Relaxed structures: Pb2ZrTiO6

In Pb2ZrTiO6, every Pb atom was replaced by Ge, Sr, Sn or Ba. Each began in the structure of Pb2ZrTiO6, and the atoms and the lattice relaxed within its symmetry.

Pb2ZrTiO6 (P4mm), relaxed in revTPSS (VASP):
{"group": "P4mm", "cell": {"a": 4.03, "c": 8.373}, "sites": [["O", "1b", 0.5, 0.5, 0.5245], ["O", "1b", 0.5, 0.5, 0.9985], ["O", "2c", 0, 0.5, 0.2345], ["O", "2c", 0, 0.5, 0.7566], ["Pb", "1a", 0, 0, 0.0423], ["Pb", "1a", 0, 0, 0.5734], ["Ti", "1b", 0.5, 0.5, 0.783], ["Zr", "1b", 0.5, 0.5, 0.2862]]}

Sr2ZrTiO6 (P4mm), unstable to distortion according to a learned potential, relaxed in LDA (VASP):
{"group": "P4mm", "cell": {"a": 3.967, "c": 8.095}, "sites": [["O", "1b", 0.5, 0.5, 0.0037], ["O", "1b", 0.5, 0.5, 0.5278], ["O", "2c", 0, 0.5, 0.2408], ["O", "2c", 0, 0.5, 0.7652], ["Sr", "1a", 0, 0, 0.0251], ["Sr", "1a", 0, 0, 0.561], ["Ti", "1b", 0.5, 0.5, 0.7812], ["Zr", "1b", 0.5, 0.5, 0.2793]]}

Sn2ZrTiO6 (P4mm), unstable to distortion according to a learned potential, relaxed in revTPSS (VASP):
{"group": "P4mm", "cell": {"a": 3.965, "c": 8.559}, "sites": [["O", "1b", 0.5, 0.5, 0.5235], ["O", "1b", 0.5, 0.5, 0.9937], ["O", "2c", 0, 0.5, 0.225], ["O", "2c", 0, 0.5, 0.7456], ["Sn", "1a", 0, 0, 0.06], ["Sn", "1a", 0, 0, 0.5886], ["Ti", "1b", 0.5, 0.5, 0.787], ["Zr", "1b", 0.5, 0.5, 0.2961]]}
